LaIrAl6 (P4/mmm)

The starting structure is a calculated one from the Open Quantum Materials Database.

Structure relaxed by r2SCAN in our DFT code. Relaxed separately: PBEsol (our DFT code) and the machine-learned potential PET-MAD-S 1.6.

Computing times, on virtual CPUs of a shared AMD EPYC server
Method | k-points | One run
r2SCAN (our DFT code) | 8×8×4 | 47 s on 1 CPU
PBEsol (our DFT code) | 8×8×4 | 20 s on 1 CPU
LAK (VASP) | 8×8×4 | not given
HSE06 (our DFT code) | 7×7×3 | 44 s on 2 CPUs
PET-MAD-S 1.6 | n/a | under 1 s on 1 CPU
One run is the wall time to compute the 8-atom cell from scratch, at fixed geometry with those k-points, plus any analysis of its bands, orbitals and charges, which differs between methods.

The resistivity is only the part that phonons cause in a perfect, ordered crystal, by the Boltzmann equation with harmonic phonons and no thermal expansion. In tests, half of 74 compounds measured 1.1 to 2 times r2SCAN's value, or 1.2 to 2.1 times PBEsol's, in part from their defects. A quarter measured more, carbides often several times as much, and a few about a third less than was computed. Spin-orbit coupling is left out, and can matter with Ir: in tests with Ta, W, Re, Ir and Pt, leaving it out put the resistivity 4 to 36% low. The mean over directions is the inverse of the mean conductivity, and is near a polycrystal's value. The density of states is a broadened average over interpolated bands, and can be 20% or more from the value at the Fermi level itself.

Tetragonal, P4/mmm (No. 123), with a = 4.287 Å, c = 8.443 Å
Al 2h (1/2, 1/2, 0.148), 4i (0, 1/2, 0.339)
La 1a (0, 0, 0)
Ir 1b (0, 0, 1/2)

Property | r2SCAN | PBEsol | PET-MAD-S 1.6
Formation energy (eV/atom) | −0.606 | −0.524 | −0.592
Volume per atom (Å³) | 19.39 | 19.13 | 19.35
Resistivity from phonons at 300 K (mean over directions), in μΩ cm | 18.4 | 18.3 | n/a
Bulk modulus (GPa) | n/a | 96 | 94
Density of states at E_F (states/eV per atom) | 0.34 | 0.36 | n/a
Shear modulus (GPa) | n/a | 53 | 58

It has no band gap in r2SCAN. It has none in HSE06 either.

At 0 K, r2SCAN finds no imaginary vibration in a supercell of 144 atoms.